Relaxed structures: Cu4O3

Biaxial strain was applied to Cu4O3 in the (001) plane. Positive strain is tensile. The atoms and the rest of the lattice relaxed, so that the only stress is the imposed one.

Cu4O3 (I41/amd), -1.5% biaxial strain in the (001) plane, spin-polarized, relaxed in PBE (VASP):
{"group": "I4_1/amd", "origin": 2, "cell": {"a": 5.853, "c": 10.008}, "sites": [["Cu", "8c", 0, 0, 0], ["Cu", "8d", 0, 0, 0.5], ["O", "4b", 0, 0.25, 0.375], ["O", "8e", 0, 0.25, 0.113]]}

Cu4O3 (I41/amd), -3% biaxial strain in the (001) plane, spin-polarized, relaxed in PBE (VASP):
{"group": "I4_1/amd", "origin": 2, "cell": {"a": 5.764, "c": 10.162}, "sites": [["Cu", "8c", 0, 0, 0], ["Cu", "8d", 0, 0, 0.5], ["O", "4b", 0, 0.25, 0.375], ["O", "8e", 0, 0.25, 0.1141]]}

Cu4O3 (I41/amd), -4.5% biaxial strain in the (001) plane, spin-polarized, relaxed in PBE (VASP):
{"group": "I4_1/amd", "origin": 2, "cell": {"a": 5.675, "c": 10.319}, "sites": [["Cu", "8c", 0, 0, 0], ["Cu", "8d", 0, 0, 0.5], ["O", "4b", 0, 0.25, 0.375], ["O", "8e", 0, 0.25, 0.1151]]}

Cu4O3 (I41/amd), -4.5% biaxial strain in the (001) plane, other dimensions held, spin-polarized, relaxed in PBE (VASP):
{"group": "I4_1/amd", "origin": 2, "cell": {"a": 5.675, "c": 9.856}, "sites": [["Cu", "8c", 0, 0, 0], ["Cu", "8d", 0, 0, 0.5], ["O", "4b", 0, 0.25, 0.375], ["O", "8e", 0, 0.25, 0.115]]}
